Relaxed structures: Cu3AsSe4

The amount of P in Cu3AsSe4 was varied, by putting it in place of one Se atom in cells of 32, 16 and 8 atoms. In each cell the atoms and the lattice relaxed.

Cu3AsSe4 (P-43m), relaxed in PBEsol (our DFT code):
{"group": "P-43m", "cell": {"a": 5.518}, "sites": [["As", "1a", 0, 0, 0], ["Cu", "3c", 0, 0.5, 0.5], ["Se", "4e", 0.2604, 0.2604, 0.2604]]}

Cu3AsSe4 (P-43m), relaxed in AM05 (Quantum ESPRESSO):
{"group": "P-43m", "cell": {"a": 5.524}, "sites": [["As", "1a", 0, 0, 0], ["Cu", "3c", 0, 0.5, 0.5], ["Se", "4e", 0.2606, 0.2606, 0.2606]]}

Cu3AsSe4 (P-43m), relaxed in r2SCAN+D4 (our DFT code):
{"group": "P-43m", "cell": {"a": 5.53}, "sites": [["As", "1a", 0, 0, 0], ["Cu", "3c", 0, 0.5, 0.5], ["Se", "4e", 0.2581, 0.2581, 0.2581]]}

Cu3AsSe4 (P-43m), relaxed in MS-B86bl (VASP):
{"group": "P-43m", "cell": {"a": 5.574}, "sites": [["As", "1a", 0, 0, 0], ["Cu", "3c", 0, 0.5, 0.5], ["Se", "4e", 0.2585, 0.2585, 0.2585]]}

Cu3AsSe4 (P-43m), relaxed in LDA (CP2K):
{"group": "P-43m", "cell": {"a": 5.495}, "sites": [["As", "1a", 0, 0, 0], ["Cu", "3c", 0, 0.5, 0.5], ["Se", "4e", 0.2604, 0.2604, 0.2604]]}

P substituting for Se in Cu3AsSe4 (P-43m), 6.25% P, relaxed in r2SCAN (our DFT code):
{"group": "R3m", "cell": {"a": 15.65, "c": 9.587}, "sites": [["As", "3a", 0, 0, 0.0184], ["As", "9b", 0.167, 0.334, 0.3345], ["Cu", "9b", 0.0822, 0.1645, 0.6676], ["Cu", "9b", 0.1577, 0.0789, 0.3242], ["Cu", "18c", 0.0008, 0.2501, 0.0001], ["P", "3a", 0, 0, 0.2589], ["Se", "9b", 0.0009, 0.5004, 0.2607], ["Se", "9b", 0.0846, 0.1692, 0.9157], ["Se", "9b", 0.1617, 0.0808, 0.5759], ["Se", "18c", 0.0865, 0.4147, 0.9143]]}

P substituting for Se in Cu3AsSe4 (P-43m), 6.25% P, relaxed in PBEsol (our DFT code):
{"group": "R3m", "cell": {"a": 15.544, "c": 9.526}, "sites": [["As", "3a", 0, 0, 0.0193], ["As", "9b", 0.167, 0.334, 0.3349], ["Cu", "9b", 0.0822, 0.1645, 0.6674], ["Cu", "9b", 0.1587, 0.0793, 0.3247], ["Cu", "18c", 0.0009, 0.2502, 0.9997], ["P", "3a", 0, 0, 0.2623], ["Se", "9b", 0.0009, 0.5004, 0.2638], ["Se", "9b", 0.0852, 0.1704, 0.9149], ["Se", "9b", 0.16, 0.08, 0.5749], ["Se", "18c", 0.0873, 0.414, 0.9131]]}

P substituting for Se in Cu3AsSe4 (P-43m), 6.25% P, relaxed in r2SCAN+D4 (our DFT code):
{"group": "R3m", "cell": {"a": 15.579, "c": 9.542}, "sites": [["As", "3a", 0, 0, 0.0189], ["As", "9b", 0.167, 0.334, 0.3344], ["Cu", "9b", 0.0822, 0.1643, 0.6675], ["Cu", "9b", 0.158, 0.079, 0.3242], ["Cu", "18c", 0.0007, 0.25, 0.0001], ["P", "3a", 0, 0, 0.2596], ["Se", "9b", 0.001, 0.5005, 0.2606], ["Se", "9b", 0.0845, 0.169, 0.9157], ["Se", "9b", 0.1617, 0.0808, 0.5757], ["Se", "18c", 0.0864, 0.4146, 0.9144]]}

P substituting for Se in Cu3AsSe4 (P-43m), 6.25% P, relaxed in LDA (CP2K):
{"group": "R3m", "cell": {"a": 15.478, "c": 9.489}, "sites": [["As", "3a", 0, 0, 0.0192], ["As", "9b", 0.167, 0.334, 0.3349], ["Cu", "9b", 0.0823, 0.1646, 0.6674], ["Cu", "9b", 0.1587, 0.0794, 0.325], ["Cu", "18c", 0.001, 0.2503, 0.9996], ["P", "3a", 0, 0, 0.2621], ["Se", "9b", 0.0008, 0.5004, 0.264], ["Se", "9b", 0.0852, 0.1704, 0.9148], ["Se", "9b", 0.16, 0.08, 0.5749], ["Se", "18c", 0.0874, 0.4141, 0.913]]}

P substituting for Se in Cu3AsSe4 (P-43m), 12.5% P, relaxed in r2SCAN (our DFT code):
{"group": "R3m", "cell": {"a": 7.802, "c": 19.049}, "sites": [["As", "3a", 0, 0, 0.5005], ["As", "3a", 0, 0, 0.9913], ["Cu", "9b", 0.017, 0.5085, 0.5031], ["Cu", "9b", 0.1682, 0.3364, 0.3333], ["P", "3a", 0, 0, 0.8695], ["Se", "3a", 0, 0, 0.3721], ["Se", "9b", 0.0045, 0.5023, 0.3763], ["Se", "9b", 0.0143, 0.5072, 0.8761]]}

P substituting for Se in Cu3AsSe4 (P-43m), 12.5% P, relaxed in PBEsol (our DFT code):
{"group": "R3m", "cell": {"a": 7.75, "c": 18.926}, "sites": [["As", "3a", 0, 0, 0.5002], ["As", "3a", 0, 0, 0.991], ["Cu", "9b", 0.0151, 0.5075, 0.5029], ["Cu", "9b", 0.1683, 0.3365, 0.3336], ["P", "3a", 0, 0, 0.868], ["Se", "3a", 0, 0, 0.3701], ["Se", "9b", 0.0075, 0.5038, 0.3769], ["Se", "9b", 0.0166, 0.5083, 0.8767]]}

P substituting for Se in Cu3AsSe4 (P-43m), 12.5% P, relaxed in r2SCAN+D4 (our DFT code):
{"group": "R3m", "cell": {"a": 7.767, "c": 18.96}, "sites": [["As", "3a", 0, 0, 0.5007], ["As", "3a", 0, 0, 0.9912], ["Cu", "9b", 0.0166, 0.5083, 0.503], ["Cu", "9b", 0.1681, 0.3363, 0.3334], ["P", "3a", 0, 0, 0.8692], ["Se", "3a", 0, 0, 0.3723], ["Se", "9b", 0.0044, 0.5022, 0.3763], ["Se", "9b", 0.0146, 0.5073, 0.8762]]}

P substituting for Se in Cu3AsSe4 (P-43m), 12.5% P, relaxed in LDA (CP2K):
{"group": "R3m", "cell": {"a": 7.716, "c": 18.853}, "sites": [["As", "3a", 0, 0, 0.5001], ["As", "3a", 0, 0, 0.9912], ["Cu", "9b", 0.0148, 0.5074, 0.5028], ["Cu", "9b", 0.1681, 0.3363, 0.3337], ["P", "3a", 0, 0, 0.8681], ["Se", "3a", 0, 0, 0.3699], ["Se", "9b", 0.0077, 0.5038, 0.377], ["Se", "9b", 0.0164, 0.5082, 0.8768]]}

P substituting for Se in Cu3AsSe4 (P-43m), 25% P, relaxed in r2SCAN (our DFT code):
{"group": "R3m", "cell": {"a": 7.732, "c": 9.464}, "sites": [["As", "3a", 0, 0, 0.0181], ["Cu", "9b", 0.0135, 0.5067, 0.9932], ["P", "3a", 0, 0, 0.2623], ["Se", "9b", 0.0057, 0.5029, 0.2467]]}

P substituting for Se in Cu3AsSe4 (P-43m), 25% P, relaxed in PBEsol (our DFT code):
{"group": "R3m", "cell": {"a": 7.682, "c": 9.407}, "sites": [["As", "3a", 0, 0, 0.0188], ["Cu", "9b", 0.0115, 0.5057, 0.9932], ["P", "3a", 0, 0, 0.2656], ["Se", "9b", 0.0086, 0.5043, 0.2453]]}

P substituting for Se in Cu3AsSe4 (P-43m), 25% P, relaxed in AM05 (Quantum ESPRESSO):
{"group": "R3m", "cell": {"a": 7.688, "c": 9.414}, "sites": [["As", "3a", 0, 0, 0.0186], ["Cu", "9b", 0.0119, 0.506, 0.9932], ["P", "3a", 0, 0, 0.2658], ["Se", "9b", 0.0092, 0.5046, 0.2453]]}

P substituting for Se in Cu3AsSe4 (P-43m), 25% P, relaxed in r2SCAN+D4 (our DFT code):
{"group": "R3m", "cell": {"a": 7.693, "c": 9.426}, "sites": [["As", "3a", 0, 0, 0.0186], ["Cu", "9b", 0.0128, 0.5064, 0.9931], ["P", "3a", 0, 0, 0.2628], ["Se", "9b", 0.0053, 0.5027, 0.2464]]}

P substituting for Se in Cu3AsSe4 (P-43m), 25% P, relaxed in MS-B86bl (VASP):
{"group": "R3m", "cell": {"a": 7.753, "c": 9.502}, "sites": [["As", "3a", 0, 0, 0.0175], ["Cu", "9b", 0.0125, 0.5062, 0.9937], ["P", "3a", 0, 0, 0.2622], ["Se", "9b", 0.0064, 0.5032, 0.2465]]}

P substituting for Se in Cu3AsSe4 (P-43m), 25% P, relaxed in HSE06 (our DFT code):
{"group": "R3m", "cell": {"a": 7.731, "c": 9.56}, "sites": [["As", "3a", 0, 0, 0.0163], ["Cu", "9b", 0.0128, 0.5064, 0.9941], ["P", "3a", 0, 0, 0.2568], ["Se", "9b", 0.1677, 0.3354, 0.5816]]}

P substituting for Se in Cu3AsSe4 (P-43m), 25% P, relaxed in LDA (CP2K):
{"group": "R3m", "cell": {"a": 7.65, "c": 9.369}, "sites": [["As", "3a", 0, 0, 0.0183], ["Cu", "9b", 0.0117, 0.5058, 0.9935], ["P", "3a", 0, 0, 0.2652], ["Se", "9b", 0.0091, 0.5045, 0.2454]]}
